Relaxed structures: TaNbRu3Co3

In TaNbRu3Co3, every Nb atom was replaced by Ti or Mo. Each began in the structure of TaNbRu3Co3, and the atoms and the lattice relaxed within its symmetry.

TaTiRu3Co3 (P-4m2), relaxed in PBEsol (GPAW):
{"group": "P-4m2", "cell": {"a": 3.707, "c": 7.426}, "sites": [["Co", "1c", 0.5, 0.5, 0.5], ["Co", "2g", 0, 0.5, 0.2544], ["Ru", "1b", 0.5, 0.5, 0], ["Ru", "2g", 0, 0.5, 0.7485], ["Ta", "1d", 0, 0, 0.5], ["Ti", "1a", 0, 0, 0]]}

TaMoRu3Co3 (P-4m2), relaxed in PBEsol (GPAW):
{"group": "P-4m2", "cell": {"a": 3.723, "c": 7.385}, "sites": [["Co", "1c", 0.5, 0.5, 0.5], ["Co", "2g", 0, 0.5, 0.2499], ["Mo", "1a", 0, 0, 0], ["Ru", "1b", 0.5, 0.5, 0], ["Ru", "2g", 0, 0.5, 0.75], ["Ta", "1d", 0, 0, 0.5]]}
